Relaxed structures: Ti4InBiN2

In Ti4InBiN2, one N atom in 8 was replaced by B, O or P. All runs used one cell of 32 atoms, in which the atoms and the lattice relaxed.

Ti4InBiN2 (P-6m2), relaxed in r2SCAN+rVV10:
{"group": "P-6m2", "cell": {"a": 3.201, "c": 13.384}, "sites": [["Bi", "1d", "1/3", "2/3", 0.5], ["In", "1a", 0, 0, 0], ["N", "2i", "2/3", "1/3", 0.2524], ["Ti", "2g", 0, 0, 0.3279], ["Ti", "2h", "1/3", "2/3", 0.1769]]}

Ti4InBiN2 (P-6m2), relaxed in HSE06:
{"group": "P-6m2", "cell": {"a": 3.197, "c": 13.367}, "sites": [["Bi", "1d", "1/3", "2/3", 0.5], ["In", "1a", 0, 0, 0], ["N", "2i", "2/3", "1/3", 0.2529], ["Ti", "2g", 0, 0, 0.3275], ["Ti", "2h", "1/3", "2/3", 0.1789]]}

Ti4InBiN2 (P-6m2), relaxed in HISS:
{"group": "P-6m2", "cell": {"a": 3.186, "c": 13.31}, "sites": [["Bi", "1d", "1/3", "2/3", 0.5], ["In", "1a", 0, 0, 0], ["N", "2i", "2/3", "1/3", 0.2528], ["Ti", "2g", 0, 0, 0.3279], ["Ti", "2h", "1/3", "2/3", 0.1792]]}

B substituting for N in Ti4InBiN2 (P-6m2), 1 in 8, relaxed in r2SCAN:
{"group": "P3m1", "cell": {"a": 6.427, "c": 13.545}, "sites": [["B", "1a", 0, 0, 0.2525], ["Bi", "1b", "1/3", "2/3", 0.5056], ["Bi", "3d", 0.3336, 0.1668, 0.5008], ["In", "1c", "2/3", "1/3", 0.9964], ["In", "3d", 0.1666, 0.3333, 0.9988], ["N", "1a", 0, 0, 0.7482], ["N", "3d", 0.0002, 0.5001, 0.7477], ["N", "3d", 0.5002, 0.0004, 0.252], ["Ti", "1b", "1/3", "2/3", 0.1751], ["Ti", "1b", "1/3", "2/3", 0.822], ["Ti", "1c", "2/3", "1/3", 0.3291], ["Ti", "1c", "2/3", "1/3", 0.673], ["Ti", "3d", 0.1661, 0.3322, 0.6735], ["Ti", "3d", 0.1718, 0.3436, 0.3305], ["Ti", "3d", 0.3334, 0.1667, 0.8224], ["Ti", "3d", 0.343, 0.1715, 0.1737]]}

B substituting for N in Ti4InBiN2 (P-6m2), 1 in 8, relaxed in PBEsol:
{"group": "P3m1", "cell": {"a": 6.369, "c": 13.477}, "sites": [["B", "1a", 0, 0, 0.2521], ["Bi", "1b", "1/3", "2/3", 0.5055], ["Bi", "3d", 0.3335, 0.1667, 0.5007], ["In", "1c", "2/3", "1/3", 0.9963], ["In", "3d", 0.1665, 0.3331, 0.9989], ["N", "1a", 0, 0, 0.749], ["N", "3d", 0, 0.5, 0.7484], ["N", "3d", 0.5001, 0.0003, 0.2511], ["Ti", "1b", "1/3", "2/3", 0.1746], ["Ti", "1b", "1/3", "2/3", 0.8227], ["Ti", "1c", "2/3", "1/3", 0.328], ["Ti", "1c", "2/3", "1/3", 0.6734], ["Ti", "3d", 0.1661, 0.3322, 0.6741], ["Ti", "3d", 0.1724, 0.3448, 0.3301], ["Ti", "3d", 0.3335, 0.1667, 0.8231], ["Ti", "3d", 0.343, 0.1715, 0.1731]]}

B substituting for N in Ti4InBiN2 (P-6m2), 1 in 8, relaxed in r2SCAN+rVV10:
{"group": "P3m1", "cell": {"a": 6.405, "c": 13.497}, "sites": [["B", "1a", 0, 0, 0.2524], ["Bi", "1b", "1/3", "2/3", 0.5053], ["Bi", "3d", 0.3336, 0.1668, 0.5009], ["In", "1c", "2/3", "1/3", 0.9963], ["In", "3d", 0.1667, 0.3333, 0.9988], ["N", "1a", 0, 0, 0.7484], ["N", "3d", 0.0001, 0.5, 0.7479], ["N", "3d", 0.5002, 0.0003, 0.2518], ["Ti", "1b", "1/3", "2/3", 0.1747], ["Ti", "1b", "1/3", "2/3", 0.8225], ["Ti", "1c", "2/3", "1/3", 0.3294], ["Ti", "1c", "2/3", "1/3", 0.6725], ["Ti", "3d", 0.1661, 0.3322, 0.6731], ["Ti", "3d", 0.1717, 0.3434, 0.3309], ["Ti", "3d", 0.3335, 0.1667, 0.8229], ["Ti", "3d", 0.3429, 0.1714, 0.1732]]}

B substituting for N in Ti4InBiN2 (P-6m2), 1 in 8, relaxed in HSE06:
{"group": "P3m1", "cell": {"a": 6.395, "c": 13.486}, "sites": [["B", "1a", 0, 0, 0.2534], ["Bi", "1b", "1/3", "2/3", 0.5055], ["Bi", "3d", 0.3336, 0.1668, 0.5007], ["In", "1c", "2/3", "1/3", 0.9964], ["In", "3d", 0.1664, 0.3328, 0.9988], ["N", "1a", 0, 0, 0.7478], ["N", "3d", 0.0004, 0.5002, 0.7473], ["N", "3d", 0.5001, 0.0001, 0.2523], ["Ti", "1b", "1/3", "2/3", 0.1764], ["Ti", "1b", "1/3", "2/3", 0.8206], ["Ti", "1c", "2/3", "1/3", 0.3292], ["Ti", "1c", "2/3", "1/3", 0.6727], ["Ti", "3d", 0.1661, 0.3321, 0.6733], ["Ti", "3d", 0.1719, 0.3438, 0.3309], ["Ti", "3d", 0.3335, 0.1668, 0.8209], ["Ti", "3d", 0.3431, 0.1715, 0.175]]}

B substituting for N in Ti4InBiN2 (P-6m2), 1 in 8, relaxed in HISS:
{"group": "P3m1", "cell": {"a": 6.371, "c": 13.428}, "sites": [["B", "1a", 0, 0, 0.2534], ["Bi", "1b", "1/3", "2/3", 0.505], ["Bi", "3d", 0.3336, 0.1668, 0.5008], ["In", "1c", "2/3", "1/3", 0.9964], ["In", "3d", 0.1665, 0.3329, 0.9988], ["N", "1a", 0, 0, 0.7479], ["N", "3d", 0.0002, 0.5001, 0.2524], ["N", "3d", 0.0005, 0.5002, 0.7474], ["Ti", "1b", "1/3", "2/3", 0.1764], ["Ti", "1b", "1/3", "2/3", 0.8204], ["Ti", "1c", "2/3", "1/3", 0.3299], ["Ti", "1c", "2/3", "1/3", 0.6723], ["Ti", "3d", 0.1661, 0.3321, 0.6729], ["Ti", "3d", 0.1714, 0.3427, 0.3315], ["Ti", "3d", 0.3336, 0.1668, 0.8206], ["Ti", "3d", 0.3429, 0.1714, 0.1751]]}

O substituting for N in Ti4InBiN2 (P-6m2), 1 in 8, relaxed in r2SCAN:
{"group": "P3m1", "cell": {"a": 6.441, "c": 13.375}, "sites": [["Bi", "1b", "1/3", "2/3", 0.4985], ["Bi", "3d", 0.3331, 0.1666, 0.4999], ["In", "1c", "2/3", "1/3", 0.0005], ["In", "3d", 0.1663, 0.3327, 0.0004], ["N", "1a", 0, 0, 0.7473], ["N", "3d", 0.0002, 0.5001, 0.7475], ["N", "3d", 0.0004, 0.5002, 0.2526], ["O", "1a", 0, 0, 0.2524], ["Ti", "1b", "1/3", "2/3", 0.1774], ["Ti", "1b", "1/3", "2/3", 0.8226], ["Ti", "1c", "2/3", "1/3", 0.3273], ["Ti", "1c", "2/3", "1/3", 0.6729], ["Ti", "3d", 0.1667, 0.3334, 0.6726], ["Ti", "3d", 0.1688, 0.3376, 0.3269], ["Ti", "3d", 0.3331, 0.1666, 0.8226], ["Ti", "3d", 0.339, 0.1695, 0.1779]]}

O substituting for N in Ti4InBiN2 (P-6m2), 1 in 8, relaxed in PBEsol:
{"group": "P3m1", "cell": {"a": 6.382, "c": 13.296}, "sites": [["Bi", "1b", "1/3", "2/3", 0.4984], ["Bi", "3d", 0.3332, 0.1666, 0.4997], ["In", "1c", "2/3", "1/3", 0.0006], ["In", "3d", 0.1664, 0.3328, 0.0003], ["N", "1a", 0, 0, 0.7479], ["N", "3d", 0.0002, 0.5001, 0.7481], ["N", "3d", 0.0004, 0.5002, 0.2521], ["O", "1a", 0, 0, 0.252], ["Ti", "1b", "1/3", "2/3", 0.1768], ["Ti", "1b", "1/3", "2/3", 0.8232], ["Ti", "1c", "2/3", "1/3", 0.3273], ["Ti", "1c", "2/3", "1/3", 0.673], ["Ti", "3d", 0.1667, 0.3335, 0.6727], ["Ti", "3d", 0.1685, 0.3369, 0.3268], ["Ti", "3d", 0.3332, 0.1666, 0.8232], ["Ti", "3d", 0.3381, 0.169, 0.1774]]}

O substituting for N in Ti4InBiN2 (P-6m2), 1 in 8, relaxed in r2SCAN+rVV10:
{"group": "P3m1", "cell": {"a": 6.418, "c": 13.326}, "sites": [["Bi", "1b", "1/3", "2/3", 0.4985], ["Bi", "3d", 0.3331, 0.1666, 0.4998], ["In", "1c", "2/3", "1/3", 0.0005], ["In", "3d", 0.1663, 0.3327, 0.0004], ["N", "1a", 0, 0, 0.7474], ["N", "3d", 0.0002, 0.5001, 0.7477], ["N", "3d", 0.0005, 0.5002, 0.2525], ["O", "1a", 0, 0, 0.2524], ["Ti", "1b", "1/3", "2/3", 0.1768], ["Ti", "1b", "1/3", "2/3", 0.8233], ["Ti", "1c", "2/3", "1/3", 0.3277], ["Ti", "1c", "2/3", "1/3", 0.6725], ["Ti", "3d", 0.1667, 0.3335, 0.6722], ["Ti", "3d", 0.1687, 0.3375, 0.3273], ["Ti", "3d", 0.3331, 0.1666, 0.8232], ["Ti", "3d", 0.3387, 0.1693, 0.1773]]}

O substituting for N in Ti4InBiN2 (P-6m2), 1 in 8, relaxed in HSE06:
{"group": "P3m1", "cell": {"a": 6.409, "c": 13.315}, "sites": [["Bi", "1b", "1/3", "2/3", 0.4985], ["Bi", "3d", 0.3332, 0.1666, 0.5], ["In", "1c", "2/3", "1/3", 0.0005], ["In", "3d", 0.1664, 0.3328, 0.0003], ["N", "1a", 0, 0, 0.7468], ["N", "3d", 0.0001, 0.5001, 0.747], ["N", "3d", 0.0006, 0.5003, 0.2531], ["O", "1a", 0, 0, 0.2527], ["Ti", "1b", "1/3", "2/3", 0.1791], ["Ti", "1b", "1/3", "2/3", 0.821], ["Ti", "1c", "2/3", "1/3", 0.3276], ["Ti", "1c", "2/3", "1/3", 0.6725], ["Ti", "3d", 0.1667, 0.3335, 0.6721], ["Ti", "3d", 0.1685, 0.3371, 0.3272], ["Ti", "3d", 0.3331, 0.1666, 0.8211], ["Ti", "3d", 0.3389, 0.1694, 0.1795]]}

O substituting for N in Ti4InBiN2 (P-6m2), 1 in 8, relaxed in HISS:
{"group": "P3m1", "cell": {"a": 6.39, "c": 13.255}, "sites": [["Bi", "1b", "1/3", "2/3", 0.4982], ["Bi", "3d", 0.3332, 0.1666, 0.4996], ["In", "1c", "2/3", "1/3", 0.0006], ["In", "3d", 0.1664, 0.3328, 0.0004], ["N", "1a", 0, 0, 0.747], ["N", "3d", 0.0001, 0.5001, 0.7472], ["N", "3d", 0.0007, 0.5003, 0.2529], ["O", "1a", 0, 0, 0.2527], ["Ti", "1b", "1/3", "2/3", 0.1795], ["Ti", "1b", "1/3", "2/3", 0.8209], ["Ti", "1c", "2/3", "1/3", 0.3277], ["Ti", "1c", "2/3", "1/3", 0.6723], ["Ti", "3d", 0.1667, 0.3334, 0.6719], ["Ti", "3d", 0.1687, 0.3373, 0.3275], ["Ti", "3d", 0.333, 0.1665, 0.821], ["Ti", "3d", 0.3391, 0.1695, 0.1798]]}

P substituting for N in Ti4InBiN2 (P-6m2), 1 in 8, relaxed in r2SCAN:
{"group": "P3m1", "cell": {"a": 6.512, "c": 13.495}, "sites": [["Bi", "1b", "1/3", "2/3", 0.5089], ["Bi", "3d", 0.3339, 0.167, 0.5007], ["In", "1c", "2/3", "1/3", 0.9929], ["In", "3d", 0.1669, 0.3337, 0.9986], ["N", "1a", 0, 0, 0.7478], ["N", "3d", 0.0001, 0.5001, 0.252], ["N", "3d", 0.5002, 0.0004, 0.7475], ["P", "1a", 0, 0, 0.2537], ["Ti", "1b", "1/3", "2/3", 0.1741], ["Ti", "1b", "1/3", "2/3", 0.8208], ["Ti", "1c", "2/3", "1/3", 0.329], ["Ti", "1c", "2/3", "1/3", 0.6739], ["Ti", "3d", 0.166, 0.332, 0.6744], ["Ti", "3d", 0.1834, 0.3667, 0.3325], ["Ti", "3d", 0.3327, 0.1663, 0.8215], ["Ti", "3d", 0.3629, 0.1814, 0.1724]]}

P substituting for N in Ti4InBiN2 (P-6m2), 1 in 8, relaxed in PBEsol:
{"group": "P3m1", "cell": {"a": 6.451, "c": 13.415}, "sites": [["Bi", "1b", "1/3", "2/3", 0.5091], ["Bi", "3d", 0.3338, 0.1669, 0.5007], ["In", "1c", "2/3", "1/3", 0.9927], ["In", "3d", 0.1668, 0.3335, 0.9986], ["N", "1a", 0, 0, 0.7484], ["N", "3d", 0.0002, 0.5001, 0.2513], ["N", "3d", 0.5002, 0.0004, 0.748], ["P", "1a", 0, 0, 0.2533], ["Ti", "1b", "1/3", "2/3", 0.1735], ["Ti", "1b", "1/3", "2/3", 0.8214], ["Ti", "1c", "2/3", "1/3", 0.3288], ["Ti", "1c", "2/3", "1/3", 0.6741], ["Ti", "3d", 0.1659, 0.3319, 0.6746], ["Ti", "3d", 0.1834, 0.3667, 0.3326], ["Ti", "3d", 0.3328, 0.1664, 0.8221], ["Ti", "3d", 0.3624, 0.1812, 0.1716]]}

P substituting for N in Ti4InBiN2 (P-6m2), 1 in 8, relaxed in r2SCAN+rVV10:
{"group": "P3m1", "cell": {"a": 6.488, "c": 13.446}, "sites": [["Bi", "1b", "1/3", "2/3", 0.509], ["Bi", "3d", 0.3339, 0.1669, 0.5007], ["In", "1c", "2/3", "1/3", 0.9927], ["In", "3d", 0.1668, 0.3336, 0.9986], ["N", "1a", 0, 0, 0.7479], ["N", "3d", 0.0002, 0.5001, 0.2519], ["N", "3d", 0.5002, 0.0004, 0.7476], ["P", "1a", 0, 0, 0.2536], ["Ti", "1b", "1/3", "2/3", 0.1736], ["Ti", "1b", "1/3", "2/3", 0.8214], ["Ti", "1c", "2/3", "1/3", 0.3296], ["Ti", "1c", "2/3", "1/3", 0.6734], ["Ti", "3d", 0.166, 0.3319, 0.674], ["Ti", "3d", 0.1833, 0.3665, 0.3332], ["Ti", "3d", 0.3327, 0.1664, 0.822], ["Ti", "3d", 0.3626, 0.1813, 0.1717]]}

P substituting for N in Ti4InBiN2 (P-6m2), 1 in 8, relaxed in HSE06:
{"group": "P3m1", "cell": {"a": 6.487, "c": 13.418}, "sites": [["Bi", "1b", "1/3", "2/3", 0.5085], ["Bi", "3d", 0.334, 0.167, 0.5007], ["In", "1c", "2/3", "1/3", 0.9933], ["In", "3d", 0.1668, 0.3335, 0.9987], ["N", "1a", 0, 0, 0.7472], ["N", "3d", 0.0008, 0.5004, 0.2525], ["N", "3d", 0.5002, 0.0004, 0.7469], ["P", "1a", 0, 0, 0.2545], ["Ti", "1b", "1/3", "2/3", 0.1757], ["Ti", "1b", "1/3", "2/3", 0.8191], ["Ti", "1c", "2/3", "1/3", 0.3289], ["Ti", "1c", "2/3", "1/3", 0.6737], ["Ti", "3d", 0.1659, 0.3318, 0.674], ["Ti", "3d", 0.1831, 0.3661, 0.3323], ["Ti", "3d", 0.3326, 0.1663, 0.8199], ["Ti", "3d", 0.3627, 0.1813, 0.1746]]}

P substituting for N in Ti4InBiN2 (P-6m2), 1 in 8, relaxed in HISS:
{"group": "P3m1", "cell": {"a": 6.464, "c": 13.365}, "sites": [["Bi", "1b", "1/3", "2/3", 0.5086], ["Bi", "3d", 0.3341, 0.1671, 0.5008], ["In", "1c", "2/3", "1/3", 0.9936], ["In", "3d", 0.1666, 0.3332, 0.9986], ["N", "1a", 0, 0, 0.7474], ["N", "3d", 0.0026, 0.5013, 0.2521], ["N", "3d", 0.5003, 0.0007, 0.747], ["P", "1a", 0, 0, 0.2556], ["Ti", "1b", "1/3", "2/3", 0.175], ["Ti", "1b", "1/3", "2/3", 0.8188], ["Ti", "1c", "2/3", "1/3", 0.3284], ["Ti", "1c", "2/3", "1/3", 0.6733], ["Ti", "3d", 0.1658, 0.3317, 0.6738], ["Ti", "3d", 0.1834, 0.3667, 0.3326], ["Ti", "3d", 0.3325, 0.1663, 0.8198], ["Ti", "3d", 0.362, 0.181, 0.175]]}
